Relaxed structures from a DFT study of Ta on Cu's site in Cu2O (Pn-3m)

They can include metastable forms and reference structures, such as a clean host or a free molecule. Learned potentials proposed many of the starting structures, and made any amorphous part.

A periodic cell (Cu35O18Ta, charge -1, atomic moments summing to 0.8 μB), relaxed in r2SCAN:
54
Lattice="0 -4.2466 -8.4931 -8.4931 0 4.2466 -4.2466 8.4931 0" pbc="T T T"
O -3.159 1.034 -7.41
Cu -4.31 2.28 -6.516
Cu -6.334 -0.134 -6.305
Cu -6.303 4.195 -6.318
Cu -4.29 -2.16 -6.185
Cu -2.176 0.004 -6.239
O -9.259 2.982 -5.425
O -5.425 -1.184 -5.073
O -1.113 -1.005 -5.082
O -5.375 3.07 -5.118
Cu -8.683 0.013 -4.422
Cu -10.42 1.978 -4.277
Ta -8.484 -4.202 -4.186
Cu -2.084 2.023 -4.211
Cu -8.508 4.138 -4.2
Cu -4.408 4.316 -4.164
Cu -4.263 -0.127 -4.091
Cu -6.461 1.972 -4.127
Cu -2.174 -2.078 -4.011
Cu -6.121 -2.668 -3.934
O -8.114 -2.358 -3.908
O -7.598 0.891 -3.151
O -3.061 0.886 -3.094
O -7.57 5.284 -3.088
Cu -10.832 3.909 -2.431
Cu -8.725 -1.882 -2.216
Cu -4.17 2.024 -2.134
Cu -8.613 2.072 -2.118
Cu -6.368 4.306 -2.093
Cu -6.467 -0.039 -2.014
Cu -8.625 6.356 -2.019
Cu -4.848 6.444 -1.926
Cu -2.208 -0.178 -1.675
O -5.228 3.196 -1.156
O -9.638 3.211 -1.058
O -5.336 -1.012 -0.91
Cu -2.25 2.164 -0.147
Cu -8.412 4.178 -0.057
Cu -6.274 2.185 -0.028
Cu -4.204 4.257 -0.037
Cu -4.156 0.013 0.144
Cu -8.433 0.132 0.062
Cu -10.806 6.517 0.093
Cu -6.232 6.74 0.129
O -7.153 5.164 0.887
O -7.271 1.152 1.104
O -12.005 5.551 1.103
O -3.101 1.173 1.2
Cu -8.564 2.235 1.898
Cu -10.887 4.398 1.999
Cu -8.192 6.193 2.008
Cu -6.003 0.045 2.055
O -9.77 3.253 2.902
O -11.884 7.643 2.988

A periodic cell (Cu79O40Ta, charge -1, atomic moments summing to 0.8 μB), relaxed in r2SCAN:
120
Lattice="4.2466 8.4931 8.4931 8.4931 -4.2466 8.4931 4.2466 8.4931 -8.4931" pbc="T T T"
Cu 6.432 6.383 -4.281
Cu 6.323 10.637 -4.294
Cu 4.232 8.369 -4.205
O 5.358 5.331 -3.201
O 5.298 9.531 -3.239
Cu 6.377 8.495 -2.152
Cu 6.403 4.279 -2.103
Cu 4.275 6.318 -2.072
Cu 8.529 6.302 -2.089
Cu 8.357 10.77 -2.149
Cu 2.128 4.068 -1.96
O 7.428 7.416 -1.085
O 7.357 11.81 -1.005
O 3.153 2.981 -0.868
Cu 10.485 6.438 -0.137
Cu 6.338 6.378 -0.01
Cu 8.477 8.503 -0.018
Cu 6.374 10.645 0.032
Cu 8.526 12.819 0.012
Cu 6.42 2.167 0.054
Cu 4.202 4.175 0.058
Cu 8.588 4.293 0.054
Cu 4.283 8.417 0.09
Cu 2.449 1.546 0.341
O 9.561 9.57 1.035
O 9.685 13.81 1.041
O 5.242 5.341 1.061
O 9.634 5.378 1.138
O 5.391 9.5 1.092
O 5.408 1.101 1.168
Cu 12.631 6.548 1.623
Cu 1.813 -0.29 1.888
Cu 8.431 14.958 1.927
Cu 8.545 2.1 2.008
Cu 4.207 2.133 2.12
Cu 10.718 4.166 2.092
Cu 6.346 4.273 2.086
Cu 10.61 8.454 2.081
Cu 8.528 10.658 2.108
Cu 10.705 12.741 2.122
Cu 6.402 12.782 2.055
Cu 4.258 6.399 2.221
Cu 8.521 6.363 2.22
Cu 6.413 8.432 2.205
O 3.168 -1.056 3.067
O 7.442 3.147 3.062
O 3.114 3.23 3.132
O 11.719 7.314 3.057
O 7.455 11.734 3.156
O 11.772 11.708 3.218
O 11.612 3.032 3.309
O 7.428 7.361 3.317
Cu 4.125 0.076 4.135
Cu 6.294 2.198 4.144
Cu 10.71 6.222 4.145
Cu 8.539 4.126 4.159
Cu 4.134 4.31 4.235
Cu 12.692 8.424 4.156
Cu 6.444 10.648 4.25
Cu 8.532 12.751 4.25
Cu 8.508 -0.133 4.317
Cu 6.241 6.355 4.334
Cu 8.538 8.468 4.311
Cu 10.675 10.651 4.256
Cu 12.836 12.717 4.349
Cu 10.595 1.962 4.387
Cu 4.358 8.537 4.36
O 5.094 1.254 5.171
O 9.706 5.087 5.198
O 13.655 9.537 5.261
O 9.628 9.583 5.322
O 5.062 5.394 5.384
O 5.489 9.575 5.386
O 9.545 0.894 5.457
O 13.93 13.672 5.487
Cu 8.435 -2.076 6.212
Cu 6.136 0.136 6.179
Cu 6.22 4.316 6.333
Cu 8.796 6.236 6.292
Cu 6.797 8.524 6.316
Cu 8.454 2.079 6.376
Cu 10.67 4.064 6.397
Cu 12.75 6.334 6.358
Cu 10.683 8.482 6.373
Cu 14.793 8.607 6.385
Cu 12.672 10.635 6.373
Cu 3.69 6.383 6.495
Cu 8.514 10.549 6.469
Cu 14.892 12.552 6.761
O 7.186 -0.986 7.148
O 7.372 3.251 7.32
O 5.246 7.406 7.264
O 7.864 7.336 7.391
O 11.703 7.378 7.457
O 11.715 11.748 7.493
O 11.704 3.07 7.561
Cu 8.211 0.076 8.292
O 8.979 -2.499 8.418
Cu 6.339 2.161 8.415
Cu 10.546 1.997 8.512
Cu 8.483 4.221 8.455
Cu 6.719 6.27 8.492
Cu 10.685 6.264 8.531
Ta 4.31 8.396 8.455
Cu 8.708 8.475 8.541
Cu 12.786 8.49 8.456
Cu 15.008 10.962 8.556
O 13.893 9.593 9.42
O 9.367 0.947 9.464
O 9.613 5.184 9.584
Cu 10.48 -0.048 10.542
Cu 8.445 2.08 10.588
Cu 8.504 6.303 10.579
Cu 12.78 6.293 10.641
Cu 10.675 4.204 10.725
Cu 10.67 8.452 10.678
O 11.683 7.326 11.708
O 11.735 3.2 11.854
Cu 10.679 6.235 12.831
Cu 10.616 2.151 12.888

A periodic cell (Cu35O18Ta, charge +2, atomic moments summing to 1.6 μB), relaxed in r2SCAN:
54
Lattice="0 -4.2466 -8.4931 -8.4931 0 4.2466 -4.2466 8.4931 0" pbc="T T T"
O -3.219 1.128 -7.483
Cu -4.278 -2.079 -6.389
Cu -6.407 0.043 -6.357
Cu -2.181 0.055 -6.417
Cu -4.285 2.206 -6.432
Cu -6.345 4.272 -6.449
O -1.122 -1.064 -5.414
O -5.344 -1.029 -5.327
O -9.557 3.288 -5.265
O -5.307 3.25 -5.313
Cu -6.363 -2.134 -4.27
Cu -2.112 -2.086 -4.258
Cu -4.272 0.015 -4.258
Cu -6.345 2.169 -4.257
Cu -8.52 0.023 -4.239
Cu -10.67 2.254 -4.246
Cu -4.175 4.222 -4.24
Cu -8.448 4.288 -4.189
O -7.42 1.089 -3.238
O -3.195 1.062 -3.206
O -7.319 -3.225 -3.104
O -7.336 5.321 -3.15
Cu -6.396 -0.013 -2.186
Cu -2.133 -0.034 -2.183
Cu -4.216 6.285 -2.2
Cu -8.47 -2.144 -2.119
Cu -8.42 2.102 -2.097
Cu -4.253 2.109 -2.14
Cu -6.308 4.229 -2.091
Cu -8.457 6.354 -2.132
Cu -10.485 4.214 -2.038
O -5.311 7.335 -1.154
O -5.329 -1.077 -1.136
O -9.45 3.129 -0.984
O -5.293 3.131 -1.027
Cu -8.543 -0.026 -0.091
Cu -10.593 6.347 -0.052
Cu -4.31 -0.011 -0.045
Ta -0.118 0.112 -0.011
Cu -10.588 2.095 0.004
Cu -6.41 2.08 -0.011
Cu -2.13 2.052 0.04
Cu -4.222 4.227 -0.021
Cu -6.381 6.37 0.017
Cu -8.458 4.236 0.091
O -7.491 1.006 1.016
O -11.572 5.261 1.043
O -3.276 1.043 1.057
O -7.463 5.382 1.124
Cu -10.555 4.202 2.141
Cu -6.461 0.034 2.196
Cu -8.501 2.045 2.168
Cu -8.533 6.428 2.182
O -9.554 3.135 3.246

A periodic cell (Cu35O18Ta, charge +3, net moment 1 μB), relaxed in HSE06:
54
Lattice="0 -4.2466 -8.4931 -8.4931 0 4.2466 -4.2466 8.4931 0" pbc="T T T"
O -3.202 1.104 -7.408
Cu -2.182 -0.031 -6.393
Cu -6.396 4.291 -6.382
Cu -4.424 -2.136 -6.335
Cu -4.24 2.181 -6.329
O -1.143 -1.115 -5.337
O -5.442 -0.977 -5.341
O -9.577 3.227 -5.258
O -5.247 3.33 -5.304
Cu -8.467 -0.13 -4.252
Cu -4.327 0.051 -4.29
Cu -6.346 2.206 -4.308
Cu -6.285 -2.163 -4.204
Cu -2.169 -2.103 -4.191
Cu -10.584 2.122 -4.205
Cu -8.509 4.274 -4.172
Cu -4.164 4.278 -4.138
O -7.45 1.095 -3.318
O -7.461 -3.301 -3.198
O -3.203 1.051 -3.222
O -7.447 5.345 -3.106
Cu -2.165 -0.081 -2.217
Cu -6.473 -0.016 -2.22
Cu -8.457 2.118 -2.156
Cu -4.338 -2.123 -2.112
Cu -4.212 2.136 -2.144
Cu -10.579 4.165 -2.068
Cu -6.316 4.308 -2.098
Cu -8.494 -2.265 -1.973
Cu -4.1 6.436 -1.982
O -5.519 -1.147 -1.119
O -5.227 3.231 -1.087
O -9.462 3.151 -0.993
O -5.125 7.735 -0.988
Cu -8.514 -0.06 -0.093
Cu -6.304 2.09 -0.125
Cu -4.456 -0.111 -0.022
Cu -10.566 2.109 0.033
Cu -8.447 4.298 0.015
Cu -4.211 4.284 0
Cu -6.254 6.562 0.026
Cu -2.567 2.199 0.131
Cu -10.686 6.264 0.063
O -7.358 0.976 0.892
O -7.424 5.473 0.986
O -3.46 0.919 1.145
O -11.572 5.205 1.291
Cu -8.346 2.333 1.718
Cu -6.398 0.021 2.144
Cu -6.461 4.349 2.072
Cu -8.509 6.436 2.136
Cu -10.512 3.984 2.262
O -9.437 2.708 3.361
Ta -8.781 0.932 3.938

A periodic cell (Cu35O18Ta, charge +2, net moment 2 μB), relaxed in HSE06:
54
Lattice="0 -4.2466 -8.4931 -8.4931 0 4.2466 -4.2466 8.4931 0" pbc="T T T"
Ta -4.225 4.179 -8.445
O -3.205 1.107 -7.485
Cu -4.184 -2.156 -6.455
Cu -2.149 0.041 -6.412
Cu -4.235 2.202 -6.414
Cu -6.282 4.213 -6.425
O -1.113 -1.057 -5.361
O -5.215 -1.037 -5.428
O -5.255 3.225 -5.271
O -9.551 3.242 -5.245
Cu -6.259 -2.04 -4.303
Cu -4.236 0.051 -4.32
Cu -2.114 -2.11 -4.248
Cu -8.485 0.004 -4.23
Cu -10.668 2.219 -4.239
Cu -6.353 2.171 -4.242
Cu -2.139 2.15 -4.249
Cu -8.45 4.289 -4.196
Cu -4.186 4.262 -4.188
O -7.332 -3.088 -3.2
O -7.442 1.111 -3.214
O -3.241 1.122 -3.213
O -7.375 5.338 -3.141
Cu -6.408 0.02 -2.164
Cu -2.204 -0.006 -2.21
Cu -4.252 6.335 -2.158
Cu -8.46 -2.079 -2.116
Cu -4.253 -2.111 -2.136
Cu -8.483 2.138 -2.113
Cu -4.298 2.138 -2.116
Cu -6.357 4.245 -2.073
Cu -10.559 4.304 -2.09
O -5.379 -1.083 -1.117
O -5.388 7.403 -1.138
O -9.542 3.185 -1.046
O -5.342 3.152 -1.006
Cu -4.286 -0.06 -0.055
Cu -8.537 -0.026 -0.035
Cu -2.044 1.973 0.012
Cu -6.407 2.074 0.03
Cu -8.501 4.242 0.04
Cu -4.263 4.238 -0.004
Cu -10.611 6.342 -0.001
Cu -6.432 6.346 -0.001
O -3.168 0.949 1.011
O -7.47 0.991 1.066
O -11.588 5.281 1.131
O -7.478 5.326 1.116
Cu -6.354 4.264 2.094
Cu -6.433 -0.011 2.197
Cu -8.489 2.016 2.199
Cu -10.559 4.175 2.183
Cu -8.523 6.388 2.188
O -9.518 3.103 3.263

A periodic cell (Cu35O18Ta, charge +1, net moment 3 μB), relaxed in HSE06:
54
Lattice="0 -4.2466 -8.4931 -8.4931 0 4.2466 -4.2466 8.4931 0" pbc="T T T"
Ta -4.248 4.207 -8.466
O -3.175 1.058 -7.44
Cu -4.215 -2.148 -6.421
Cu -2.131 -0.005 -6.376
Cu -4.231 2.171 -6.405
Cu -6.306 4.212 -6.417
O -5.229 -1.025 -5.393
O -1.087 -1.074 -5.313
O -9.528 3.222 -5.281
O -5.275 3.198 -5.274
Cu -6.278 -2.058 -4.307
Cu -4.234 0.051 -4.295
Cu -2.121 -2.126 -4.236
Cu -8.502 0.01 -4.243
Cu -6.365 2.147 -4.236
Cu -10.646 2.184 -4.24
Cu -2.135 2.15 -4.241
Cu -4.203 4.25 -4.218
Cu -8.446 4.268 -4.227
O -7.332 -3.098 -3.188
O -7.451 1.089 -3.205
O -3.235 1.127 -3.198
O -7.398 5.322 -3.147
Cu -6.402 0.021 -2.159
Cu -2.194 0.029 -2.173
Cu -8.493 -2.103 -2.127
Cu -4.253 -2.113 -2.138
Cu -8.49 2.127 -2.117
Cu -4.287 2.155 -2.11
Cu -10.567 4.243 -2.123
Cu -6.363 4.248 -2.083
Cu -4.205 6.346 -2.144
O -5.388 7.384 -1.15
O -5.357 -1.068 -1.12
O -9.538 3.175 -1.045
O -5.331 3.183 -1.015
Cu -8.513 -0.016 -0.016
Cu -4.296 -0.035 -0.033
Cu -2.087 2.028 0.011
Cu -6.394 2.103 0.02
Cu -8.497 4.239 0.03
Cu -4.243 4.232 0.017
Cu -10.599 6.354 -0.02
Cu -6.412 6.353 0.023
O -3.201 0.978 1.038
O -7.455 1.028 1.064
O -11.604 5.289 1.077
O -7.463 5.306 1.101
Cu -6.353 4.263 2.106
Cu -6.407 -0.006 2.171
Cu -8.497 2.07 2.167
Cu -10.575 4.218 2.154
Cu -8.495 6.382 2.158
O -9.544 3.149 3.227

A periodic cell (Cu35O18Ta, net moment 2 μB), relaxed in HSE06:
54
Lattice="0 -4.2466 -8.4931 -8.4931 0 4.2466 -4.2466 8.4931 0" pbc="T T T"
O -3.086 0.983 -7.452
Cu -4.093 -2.146 -6.496
Cu -6.221 4.153 -6.375
Cu -2.074 -0.091 -6.316
Cu -4.168 2.014 -6.336
O -5.114 -0.982 -5.508
O -9.439 3.106 -5.367
O -1.092 -1.152 -5.156
O -5.348 2.96 -5.236
Cu -6.388 -1.793 -4.431
Cu -8.597 0.066 -4.358
Cu -10.507 2.05 -4.285
Cu -2.25 -2.232 -4.211
Cu -4.159 -0.047 -4.241
Cu -6.464 1.971 -4.177
Cu -4.342 4.114 -4.185
Cu -2.152 1.978 -4.066
Ta -7.998 -3.967 -3.938
Cu -9.503 4.454 -3.842
O -8.05 -2.182 -3.608
O -7.663 5.153 -3.324
O -7.557 0.971 -3.101
O -3.217 0.923 -2.993
Cu -6.528 4.223 -2.221
Cu -8.579 6.29 -2.2
Cu -6.389 -0.033 -2.079
Cu -4.306 2.103 -2.079
Cu -1.98 0.015 -1.955
Cu -8.565 2.039 -1.992
Cu -4.143 6.491 -2.041
Cu -10.884 4.011 -1.876
Cu -8.46 -2.565 -1.667
O -5.272 -1.09 -1.056
O -5.368 3.278 -1.131
O -9.568 3.055 -0.834
O -4.972 7.651 -0.839
Cu -2.138 2.156 -0.129
Cu -4.211 4.247 -0.057
Cu -10.645 6.335 -0.052
Cu -4.158 -0.058 -0.005
Cu -6.351 2.142 -0.044
Cu -8.438 4.226 0.007
Cu -6.144 6.489 0.037
Cu -8.484 -0.053 0.074
O -7.312 5.366 0.913
O -3.016 0.984 1.013
O -11.823 5.363 0.997
O -7.349 1.038 1.058
Cu -8.478 2.163 2.006
Cu -10.723 4.308 2.01
Cu -6.247 4.299 1.969
Cu -8.38 6.351 2.046
Cu -6.269 -0.017 2.141
O -9.624 3.243 2.992

A periodic cell (Cu35O18Ta, charge -1, net moment 1 μB), relaxed in HSE06:
54
Lattice="0 -4.2466 -8.4931 -8.4931 0 4.2466 -4.2466 8.4931 0" pbc="T T T"
O -3.22 1.126 -7.182
Cu -4.05 2.935 -6.467
Cu -6.323 -0.01 -6.379
Cu -4.196 -2.131 -6.344
Cu -2.115 -0.045 -6.263
Cu -6.423 4.125 -6.227
O -0.992 -1.17 -5.301
O -5.304 -1.089 -5.297
O -9.548 2.957 -5.331
O -5.512 2.941 -5.07
Cu -8.664 -0.073 -4.406
Ta -8.146 -3.915 -4.168
Cu -5.986 -2.537 -4.224
Cu -2.06 -2.182 -4.217
Cu -4.258 -0.021 -4.234
Cu -8.48 4.069 -4.203
Cu -6.58 1.862 -4.089
Cu -10.631 2.055 -4.119
Cu -4.419 4.09 -4.103
O -8.726 -2.321 -3.643
O -3.199 1.1 -3.226
O -7.355 5.216 -3.178
O -7.662 0.779 -3.084
Cu -10.481 4.334 -2.408
Cu -2.059 0.118 -2.155
Cu -8.459 6.311 -2.161
Cu -4.234 6.508 -2.182
Cu -6.401 -0.127 -2.097
Cu -8.562 2.038 -2.072
Cu -4.219 2.15 -2.09
Cu -6.28 4.251 -2.051
Cu -8.412 -2.786 -1.724
O -5.182 -1.045 -1.061
O -9.506 3.254 -1.061
O -5.204 3.238 -0.959
O -5.116 7.678 -1.044
Cu -2.289 2.202 -0.157
Cu -8.368 4.291 -0.06
Cu -10.596 6.377 -0.113
Cu -8.453 -0.051 -0.029
Cu -4.157 0.005 0.043
Cu -6.297 2.126 0.027
Cu -10.614 2.179 -0.043
Cu -6.113 6.537 0.086
Cu -4.183 4.304 0.169
O -11.821 5.42 0.89
O -7.362 1.011 1.034
O -7.245 5.353 0.963
O -3.107 1.05 1.118
Cu -8.511 2.177 1.917
Cu -10.74 4.346 1.883
Cu -8.422 6.244 2.075
Cu -6.305 -0.037 2.184
O -9.72 3.227 2.858

A periodic cell (Cu35O18Ta, charge -2), relaxed in HSE06:
54
Lattice="0 -4.2466 -8.4931 -8.4931 0 4.2466 -4.2466 8.4931 0" pbc="T T T"
O -3.065 0.92 -7.249
Cu -4.326 2.466 -6.798
Cu -6.335 -0.086 -6.358
Cu -6.267 4.107 -6.253
Cu -4.212 -2.145 -6.207
Cu -2.084 -0.088 -6.098
O -9.379 2.949 -5.391
O -5.378 -1.143 -5.167
O -5.361 2.955 -5.027
O -1.027 -1.059 -4.925
Cu -8.683 -0.036 -4.394
Cu -10.525 1.951 -4.222
Cu -2.151 2.058 -4.217
Cu -8.559 4.104 -4.224
Cu -4.377 4.228 -4.161
Cu -6.168 -2.574 -4.051
Cu -4.274 -0.096 -4.124
Cu -2.187 -2.141 -3.986
Cu -6.486 1.929 -4.047
O -8.194 -2.377 -3.805
O -7.647 0.855 -3.102
O -3.109 0.911 -3.101
O -7.637 5.253 -3.107
Cu -10.803 3.953 -2.512
Cu -8.682 -1.965 -2.066
Cu -8.634 2.058 -2.081
Cu -4.167 2.09 -2.148
Cu -6.41 4.316 -2.098
Cu -6.463 -0.053 -2.012
Cu -8.641 6.346 -2.012
Cu -4.788 6.377 -1.921
Cu -2.218 -0.199 -1.746
O -5.156 3.324 -1.176
O -9.687 3.211 -1.077
O -5.315 -0.993 -0.907
Cu -2.227 2.122 -0.116
Cu -6.198 2.288 -0.091
Cu -8.51 4.219 -0.078
Cu -4.154 4.298 0.045
Cu -8.374 0.149 0.146
Cu -10.756 6.469 0.065
Cu -6.206 6.669 0.104
Cu -4.117 -0.001 0.154
O -7.277 5.184 0.898
O -7.203 1.286 1.035
O -11.962 5.499 1.056
O -3.047 1.104 1.239
Cu -8.519 2.276 1.908
Cu -5.979 0.107 2.039
Cu -10.84 4.38 1.979
Cu -8.318 6.192 2.021
O -11.972 7.843 2.772
O -9.769 3.225 2.917
Ta -8.525 0.082 4.191

A periodic cell (Cu35O18Ta, charge +4), relaxed in HSE06:
54
Lattice="0 -4.2466 -8.4931 -8.4931 0 4.2466 -4.2466 8.4931 0" pbc="T T T"
O -3.175 1.106 -7.43
Cu -4.384 -2.161 -6.367
Cu -2.17 -0.044 -6.421
Cu -4.221 2.173 -6.357
Cu -6.35 4.296 -6.435
O -1.149 -1.147 -5.369
O -5.226 3.341 -5.353
O -5.413 -1.026 -5.349
O -9.577 3.275 -5.256
Cu -8.443 -0.093 -4.254
Cu -4.32 0.033 -4.297
Cu -6.319 2.226 -4.333
Cu -6.271 -2.158 -4.18
Cu -2.165 -2.113 -4.19
Cu -10.583 2.152 -4.218
Cu -8.489 4.29 -4.152
Cu -4.168 4.278 -4.146
O -7.41 1.12 -3.316
O -7.447 -3.311 -3.205
O -3.218 1.047 -3.212
O -7.428 5.349 -3.078
Cu -2.201 -0.073 -2.172
Cu -6.465 -0.011 -2.21
Cu -8.435 2.112 -2.145
Cu -4.22 2.15 -2.141
Cu -10.579 4.152 -2.057
Cu -6.304 4.313 -2.06
Cu -8.586 6.36 -2.089
Cu -8.467 -2.256 -2
Cu -4.16 6.427 -1.962
O -5.532 -1.155 -1.105
O -5.238 3.207 -1.051
O -9.464 3.126 -0.988
O -5.168 7.732 -0.947
Cu -8.535 -0.085 -0.105
Cu -6.317 2.052 -0.102
Cu -4.428 -0.128 -0.046
Cu -10.575 2.096 0.041
Cu -8.476 4.272 0.047
Cu -4.191 4.269 -0.002
Cu -6.293 6.495 0.019
Cu -2.516 2.179 0.077
Cu -10.71 6.262 0.073
O -7.398 0.951 0.925
O -7.45 5.435 1.032
O -3.397 0.915 1.09
O -11.608 5.222 1.303
Cu -8.382 2.29 1.731
Cu -6.457 4.309 2.091
Cu -6.441 0.039 2.185
Cu -8.527 6.429 2.168
Cu -10.499 4.032 2.258
O -9.406 2.728 3.354
Ta -8.747 0.909 3.916

A periodic cell (Cu35O18Ta, charge +2, net moment 2 μB), relaxed in DD-RSH-CAM:
54
Lattice="0 -4.2466 -8.4931 -8.4931 0 4.2466 -4.2466 8.4931 0" pbc="T T T"
Ta -4.236 4.23 -8.482
O -3.17 1.078 -7.447
Cu -6.304 4.243 -6.476
Cu -4.239 -2.119 -6.411
Cu -6.369 0.015 -6.37
Cu -2.141 0.02 -6.355
Cu -4.242 2.18 -6.409
O -5.26 -1.024 -5.36
O -1.091 -1.051 -5.307
O -9.557 3.226 -5.294
O -5.302 3.222 -5.316
Cu -6.307 -2.093 -4.288
Cu -4.242 0.039 -4.263
Cu -6.351 2.145 -4.26
Cu -2.129 -2.099 -4.228
Cu -8.492 0.026 -4.246
Cu -2.129 2.119 -4.242
Cu -10.653 2.198 -4.245
Cu -4.209 4.243 -4.247
Cu -8.463 4.265 -4.23
O -7.425 1.091 -3.209
O -3.216 1.105 -3.174
O -7.396 5.313 -3.164
O -7.343 -3.133 -3.14
Cu -6.374 0.002 -2.178
Cu -2.153 -0.006 -2.158
Cu -4.208 6.326 -2.152
Cu -8.486 -2.103 -2.089
Cu -4.241 -2.132 -2.142
Cu -8.469 2.112 -2.12
Cu -4.253 2.148 -2.099
Cu -10.557 4.225 -2.1
Cu -6.359 4.251 -2.085
O -5.34 -1.084 -1.127
O -5.344 7.348 -1.122
O -9.522 3.141 -1.04
O -5.299 3.184 -1.032
Cu -8.519 0.016 -0.011
Cu -4.299 -0.036 -0.041
Cu -2.072 2 -0.011
Cu -6.39 2.138 0.013
Cu -8.496 4.222 0.03
Cu -4.242 4.238 0.023
Cu -10.599 6.344 -0.04
Cu -6.403 6.328 0.028
O -3.223 1.023 1.026
O -7.456 1.07 1.058
O -11.621 5.291 1.052
O -7.481 5.301 1.111
Cu -10.581 4.222 2.124
Cu -6.432 0.03 2.176
Cu -8.507 2.059 2.208
Cu -8.52 6.385 2.153
O -9.566 3.163 3.24

A periodic cell (Cu35O18Ta, charge +1, net moment 3 μB), relaxed in DD-RSH-CAM:
54
Lattice="0 -4.2466 -8.4931 -8.4931 0 4.2466 -4.2466 8.4931 0" pbc="T T T"
Ta -4.241 4.23 -8.485
O -3.165 1.068 -7.44
Cu -4.226 -2.137 -6.407
Cu -2.132 0.016 -6.352
Cu -4.236 2.168 -6.416
Cu -6.307 4.219 -6.437
O -5.252 -1.039 -5.366
O -1.088 -1.052 -5.287
O -9.536 3.214 -5.301
O -5.295 3.185 -5.301
Cu -6.318 -2.091 -4.293
Cu -8.499 0.007 -4.25
Cu -4.244 0.036 -4.276
Cu -6.36 2.12 -4.252
Cu -4.211 4.231 -4.251
Cu -2.132 -2.107 -4.221
Cu -2.129 2.133 -4.24
Cu -10.66 2.208 -4.238
Cu -8.461 4.261 -4.232
O -7.441 1.073 -3.201
O -3.228 1.111 -3.195
O -7.414 5.32 -3.153
O -7.362 -3.117 -3.14
Cu -6.378 0.004 -2.164
Cu -4.207 6.341 -2.159
Cu -8.511 -2.095 -2.101
Cu -4.25 -2.12 -2.131
Cu -2.167 0.031 -2.148
Cu -8.481 2.111 -2.122
Cu -4.27 2.154 -2.117
Cu -10.569 4.225 -2.106
Cu -6.371 4.258 -2.085
O -5.333 -1.067 -1.108
O -5.365 7.368 -1.133
O -9.52 3.151 -1.04
O -5.308 3.196 -1.04
Cu -8.511 0.009 0.002
Cu -4.279 -0.022 -0.022
Cu -2.072 2.025 -0.007
Cu -6.378 2.136 0.007
Cu -8.49 4.224 0.028
Cu -4.238 4.246 0.015
Cu -10.596 6.347 -0.033
Cu -6.406 6.345 0.028
O -3.198 1.016 1.049
O -11.628 5.286 1.041
O -7.431 1.059 1.053
O -7.467 5.293 1.106
Cu -10.591 4.222 2.116
Cu -6.358 4.251 2.116
Cu -6.42 0.016 2.184
Cu -8.49 2.072 2.175
Cu -8.499 6.38 2.151
O -9.558 3.171 3.206

A periodic cell (Cu35O18Ta, net moment 2 μB), relaxed in DD-RSH-CAM:
54
Lattice="0 -4.2466 -8.4931 -8.4931 0 4.2466 -4.2466 8.4931 0" pbc="T T T"
O -3.111 1.014 -7.446
Cu -4.115 -2.144 -6.47
Cu -4.178 2.075 -6.354
Cu -6.228 4.167 -6.401
Cu -2.086 -0.048 -6.314
O -5.122 -0.98 -5.472
O -9.448 3.077 -5.394
O -5.359 3.002 -5.244
O -1.105 -1.091 -5.148
Cu -6.384 -1.868 -4.416
Cu -8.603 0.026 -4.331
Cu -10.52 2.061 -4.284
Cu -2.213 -2.197 -4.194
Cu -4.175 -0.022 -4.232
Cu -6.471 2.002 -4.184
Cu -4.301 4.142 -4.246
Cu -2.137 1.993 -4.075
Ta -12.331 4.449 -3.971
Cu -9.422 4.442 -3.833
O -8.095 -2.264 -3.656
O -7.598 5.196 -3.285
O -7.545 0.966 -3.123
O -3.227 0.967 -3.013
Cu -6.482 4.248 -2.19
Cu -8.562 6.306 -2.178
Cu -6.407 -0.043 -2.089
Cu -4.307 2.117 -2.074
Cu -4.143 6.471 -2.071
Cu -2.016 0.017 -1.986
Cu -8.532 2.027 -2
Cu -10.838 3.967 -1.916
Cu -8.502 -2.521 -1.7
O -5.29 -1.086 -1.064
O -5.356 3.268 -1.105
O -5.017 7.624 -0.893
O -9.512 3.03 -0.824
Cu -2.14 2.144 -0.105
Cu -10.648 6.333 -0.065
Cu -4.199 -0.046 -0.003
Cu -6.335 2.134 -0.018
Cu -8.415 4.211 0.026
Cu -4.214 4.255 -0.044
Cu -6.152 6.469 0.033
Cu -8.471 -0.025 0.075
O -7.298 5.347 0.939
O -3.056 0.982 1.024
O -11.794 5.338 0.981
O -7.339 1.039 1.086
Cu -8.475 2.16 2.028
Cu -10.706 4.3 2.018
Cu -6.228 4.293 1.99
Cu -8.394 6.325 2.03
Cu -6.299 -0.031 2.178
O -9.633 3.226 3.006

A periodic cell (Cu35O18Ta, charge -1, net moment 1 μB), relaxed in DD-RSH-CAM:
54
Lattice="0 -4.2466 -8.4931 -8.4931 0 4.2466 -4.2466 8.4931 0" pbc="T T T"
O -0.915 -3.099 -7.491
O -3.128 0.837 -7.283
Cu -4.01 2.487 -6.511
Cu -1.969 -0.158 -6.289
Cu -6.327 0.094 -6.27
Cu -6.672 4.219 -6.268
Cu -4.414 -2.012 -6.213
O -0.79 -1.154 -5.292
O -9.648 3.071 -5.294
O -5.472 3.132 -5.306
O -5.335 -0.907 -5.101
Cu -4.278 4.183 -4.361
Cu -1.963 -2.152 -4.297
Cu -8.577 4.215 -4.263
Ta -8.35 -4.126 -4.182
Cu -6.392 -2.345 -4.216
Cu -8.509 -0.071 -4.196
Cu -4.143 0.11 -4.174
Cu -6.446 2.084 -4.2
Cu -10.628 1.985 -4.135
O -7.384 5.308 -3.322
O -3.021 1.147 -3.158
O -7.449 0.996 -3.117
Cu -10.653 4.253 -2.381
Cu -7.933 -2.184 -2.155
Cu -4.16 -2.146 -2.215
Cu -1.918 0.038 -2.163
Cu -6.323 4.28 -2.234
Cu -4.144 6.298 -2.236
Cu -6.32 -0.073 -2.137
Cu -8.459 2.146 -2.102
Cu -4.173 2.171 -2.139
O -5.188 -1.103 -1.112
O -9.468 3.294 -1.1
O -5.275 3.259 -1.129
O -5.122 7.382 -1.077
Cu -10.532 6.301 -0.109
Cu -8.352 0.004 0.004
Cu -4.347 0.012 0.036
Cu -10.498 2.207 -0.034
Cu -6.327 2.198 -0.044
Cu -2.432 2.226 -0.023
Cu -4.205 4.187 0.047
Cu -8.384 4.287 -0.019
Cu -6.202 6.338 0.039
O -11.621 5.229 0.913
O -7.354 1.133 1.063
O -7.358 5.348 1.076
O -3.519 1.122 1.172
Cu -10.594 4.234 2.064
Cu -8.503 6.349 2.126
Cu -6.341 0.025 2.161
Cu -8.402 2.102 2.259
O -9.596 3.186 3.17
